Relaxed structures: K2HgO2

In K2HgO2, one Hg atom in 5 was replaced by Al or Sb. All runs used one cell of 25 atoms, in which the atoms and the lattice relaxed.

Al substituting for Hg in K2HgO2 (I4/mmm), 1 in 5, spin-polarized, relaxed in PBEsol (VASP):
25
Lattice="3.9022 7.7771 0 -7.7621 3.8674 0 1.93 -5.8223 6.9037" pbc="T T T"
O -0.065 -0.05 1.614
O -3.897 3.887 1.99
O -0.013 3.867 1.987
O -3.844 7.736 1.98
O -0.019 7.746 1.975
K -5.834 1.923 2.31
K -1.973 1.94 2.296
K 1.955 5.824 2.259
K 1.981 1.992 2.356
K -1.934 5.796 2.405
K -3.851 0.037 4.543
K -0.004 -0.027 4.494
K -3.877 3.869 4.639
K -0.002 3.878 4.588
K 3.859 3.895 4.602
O 1.917 -1.955 4.912
O -1.967 -1.935 4.909
O -1.914 1.914 4.918
O 1.911 1.924 4.923
O -1.995 5.772 5.285
Hg 1.925 -2.026 6.901
Hg -2.039 -1.907 6.901
Al -5.538 -1.652 6.901
Hg -1.909 1.896 6.901
Hg 1.9 1.918 6.901

Sb substituting for Hg in K2HgO2 (I4/mmm), 1 in 5, spin-polarized, relaxed in PBEsol (VASP):
25
Lattice="4.0461 7.9107 0 -7.8332 3.8258 0 1.8935 -5.8682 6.8762" pbc="T T T"
Hg -3.92 3.906 0.014
Hg 0.01 3.879 0.014
Sb -7.289 4.285 0.014
Hg -3.788 7.787 0.014
Hg 0.014 7.836 0.014
O -0.288 -0.191 1.642
O -3.904 3.905 2.011
O 0.021 3.911 2.009
O -3.801 7.795 1.997
O 0.024 7.843 1.991
K -5.929 1.867 2.298
K -1.978 1.957 2.263
K 1.977 5.877 2.264
K 2.133 2.149 2.405
K -1.909 5.833 2.417
K -0.016 -0.035 4.486
K -3.806 0.106 4.499
K -3.962 3.835 4.639
K 0.011 3.91 4.606
K 3.961 4 4.641
O -2.011 -1.964 4.893
O 1.914 -1.958 4.895
O -1.908 1.927 4.907
O 1.917 1.975 4.912
O -2.182 5.677 5.262
